WReSeTe3 (P3m1)

WReSeTe3 was built from WMoSeTe3 (P3m1; itself made from MoTe2 by substitution) by replacing Mo by Re.

Method
Structure relaxed by rev-vdW-DF2 in the program VASP.

Computing times, on virtual CPUs of a shared server
Method | k-points | One run
rev-vdW-DF2 (VASP) | 13×13×3 | not given
MS2 (GPAW) | 13×13×3 | 2.7 min on 4 CPUs
One run is the wall time to compute the 6-atom cell from scratch, at fixed geometry with those k-points, plus any analysis of its bands, orbitals and charges, which differs between methods.

A machine-learned potential finds that this structure, once disturbed, distorts and gains at least 45 meV per atom. The density of states is a broadened average over interpolated bands, and can be 20% or more from the value at the Fermi level itself.

Structure
The crystal is trigonal (P3m1). Its primitive cell in JSON:
{"lattice_angstrom": [[-3.5372, 0.0, 0.0], [1.7686, -3.0633, 0.0], [0.0, 0.0, 13.5053]], "species": ["Se", "Re", "Te", "Te", "Te", "W"], "fractional": [[0.6667, 0.3333, 0.3716], [0.3333, 0.6667, 0.2607], [0.3333, 0.6667, 0.6108], [0.6667, 0.3333, 0.1303], [0.3333, 0.6667, 0.8807], [0.6667, 0.3333, 0.7458]]}

Stability
In rev-vdW-DF2 it is unstable against its elements.

Properties
Formation energy (eV/atom): rev-vdW-DF2 gives 0.022
Volume per atom (Å³): rev-vdW-DF2 gives 24.39
Density of states at E_F (states/eV per atom): rev-vdW-DF2 gives 0.56

It has no band gap in rev-vdW-DF2, and the states at the Fermi level are mainly Re d.